Relaxed structures: PbSe

In PbSe, one Pb atom in 16 was replaced by Ga, Ge or Bi. All runs used one cell of 32 atoms, in which the atoms and the lattice relaxed.

Ga substituting for Pb in PbSe (Fm-3m), 1 in 16, spin-polarized, relaxed in r2SCAN (VASP):
{"group": "Im-3m", "cell": {"a": 12.287}, "sites": [["Ga", "2a", 0, 0, 0], ["Pb", "6b", 0, 0, 0.5], ["Pb", "24h", 0, 0.2489, 0.2489], ["Se", "8c", 0.25, 0.25, 0.25], ["Se", "12d", 0, 0.25, 0.5], ["Se", "12e", 0, 0, 0.239]]}

Ga substituting for Pb in PbSe (Fm-3m), 1 in 16, spin-polarized, relaxed in PBEsol (VASP):
{"group": "Im-3m", "cell": {"a": 12.139}, "sites": [["Ga", "2a", 0, 0, 0], ["Pb", "6b", 0, 0, 0.5], ["Pb", "24h", 0, 0.249, 0.249], ["Se", "8c", 0.25, 0.25, 0.25], ["Se", "12d", 0, 0.25, 0.5], ["Se", "12e", 0, 0, 0.2385]]}

Ge substituting for Pb in PbSe (Fm-3m), 1 in 16, relaxed in r2SCAN (VASP):
{"group": "R3m", "cell": {"a": 17.411, "c": 10.73}, "sites": [["Ge", "3a", 0, 0, 0.9648], ["Pb", "9b", 0.0018, 0.5009, 0.9909], ["Pb", "9b", 0.0841, 0.1681, 0.6598], ["Pb", "9b", 0.1659, 0.0829, 0.328], ["Pb", "18c", 0.001, 0.2488, 0.9978], ["Se", "3a", 0, 0, 0.5006], ["Se", "9b", 0.0001, 0.5001, 0.501], ["Se", "9b", 0.0855, 0.1709, 0.1724], ["Se", "9b", 0.1523, 0.0762, 0.8444], ["Se", "18c", 0.0829, 0.4156, 0.1684]]}

Ge substituting for Pb in PbSe (Fm-3m), 1 in 16, relaxed in PBEsol (VASP):
{"group": "R3m", "cell": {"a": 17.198, "c": 10.554}, "sites": [["Ge", "3a", 0, 0, 0.9753], ["Pb", "9b", 0.0025, 0.5012, 0.9922], ["Pb", "9b", 0.0837, 0.1673, 0.6628], ["Pb", "9b", 0.1658, 0.0829, 0.3293], ["Pb", "18c", 0.0004, 0.2488, 0.9983], ["Se", "3a", 0, 0, 0.5001], ["Se", "9b", 0.0001, 0.5001, 0.5001], ["Se", "9b", 0.0833, 0.1665, 0.1667], ["Se", "9b", 0.1545, 0.0772, 0.8436], ["Se", "18c", 0.0832, 0.4162, 0.1672]]}

Bi substituting for Pb in PbSe (Fm-3m), 1 in 16, relaxed in r2SCAN (VASP):
{"group": "Im-3m", "cell": {"a": 12.346}, "sites": [["Bi", "2a", 0, 0, 0], ["Pb", "6b", 0, 0, 0.5], ["Pb", "24h", 0, 0.2507, 0.2507], ["Se", "8c", 0.25, 0.25, 0.25], ["Se", "12d", 0, 0.25, 0.5], ["Se", "12e", 0, 0, 0.2446]]}

Bi substituting for Pb in PbSe (Fm-3m), 1 in 16, relaxed in PBEsol (VASP):
{"group": "Im-3m", "cell": {"a": 12.196}, "sites": [["Bi", "2a", 0, 0, 0], ["Pb", "6b", 0, 0, 0.5], ["Pb", "24h", 0, 0.2507, 0.2507], ["Se", "8c", 0.25, 0.25, 0.25], ["Se", "12d", 0, 0.25, 0.5], ["Se", "12e", 0, 0, 0.2452]]}
